Relaxed structures: ZrVS4

In strained ZrVS4, one S atom in 16 (next to 3 Zr) was replaced by P, Cl or As. All runs used one cell of 24 atoms, in which the atoms and the lattice normal to the strained plane relaxed.

ZrVS4 (P-6m2), under +1% of biaxial strain in the (0001) plane, spin-polarized, relaxed in PBE+D3(BJ):
{"group": "P-6m2", "cell": {"a": 3.39, "c": 11.648}, "sites": [["S", "2h", "1/3", "2/3", 0.3783], ["S", "2i", "2/3", "1/3", 0.1383], ["V", "1f", "2/3", "1/3", 0.5], ["Zr", "1c", "1/3", "2/3", 0]]}

P substituting for S (next to 3 Zr) in ZrVS4 (P-6m2), under +1% of biaxial strain in the (0001) plane, 1 in 16, spin-polarized, relaxed in PBE+D3(BJ):
{"group": "P3m1", "cell": {"a": 6.781, "c": 11.493}, "sites": [["P", "1a", 0, 0, 0.1442], ["S", "1a", 0, 0, 0.8647], ["S", "1c", "2/3", "1/3", 0.3752], ["S", "1c", "2/3", "1/3", 0.6206], ["S", "3d", 0.1645, 0.3289, 0.375], ["S", "3d", 0.1669, 0.3338, 0.6213], ["S", "3d", 0.5003, 0.0006, 0.8607], ["S", "3d", 0.5007, 0.0014, 0.1412], ["V", "1a", 0, 0, 0.5007], ["V", "3d", 0.5, 0, 0.4975], ["Zr", "1c", "2/3", "1/3", 0.0004], ["Zr", "3d", 0.1678, 0.3355, 0.0023]]}

Cl substituting for S (next to 3 Zr) in ZrVS4 (P-6m2), under +1% of biaxial strain in the (0001) plane, 1 in 16, spin-polarized, relaxed in PBE+D3(BJ):
{"group": "P3m1", "cell": {"a": 6.781, "c": 11.711}, "sites": [["Cl", "1a", 0, 0, 0.14], ["S", "1a", 0, 0, 0.8646], ["S", "1c", "2/3", "1/3", 0.3808], ["S", "1c", "2/3", "1/3", 0.6232], ["S", "3d", 0.0043, 0.5022, 0.1368], ["S", "3d", 0.1663, 0.3327, 0.6224], ["S", "3d", 0.1671, 0.3342, 0.3803], ["S", "3d", 0.5015, 0.0029, 0.8598], ["V", "1a", 0, 0, 0.5009], ["V", "3d", 0.5001, 0.0002, 0.5021], ["Zr", "1c", "2/3", "1/3", 0.0055], ["Zr", "3d", 0.1706, 0.3413, 0.9936]]}

As substituting for S (next to 3 Zr) in ZrVS4 (P-6m2), under +1% of biaxial strain in the (0001) plane, 1 in 16, spin-polarized, relaxed in PBE+D3(BJ):
{"group": "P3m1", "cell": {"a": 6.781, "c": 11.554}, "sites": [["As", "1a", 0, 0, 0.1654], ["S", "1a", 0, 0, 0.8618], ["S", "1c", "2/3", "1/3", 0.3749], ["S", "1c", "2/3", "1/3", 0.6192], ["S", "3d", 0.0037, 0.5018, 0.1402], ["S", "3d", 0.1637, 0.3274, 0.3765], ["S", "3d", 0.1679, 0.3357, 0.6201], ["S", "3d", 0.5021, 0.0042, 0.8605], ["V", "1a", 0, 0, 0.5043], ["V", "3d", 0.5005, 0.0011, 0.4957], ["Zr", "1c", "2/3", "1/3", 0.0089], ["Zr", "3d", 0.1677, 0.3354, 0.9955]]}
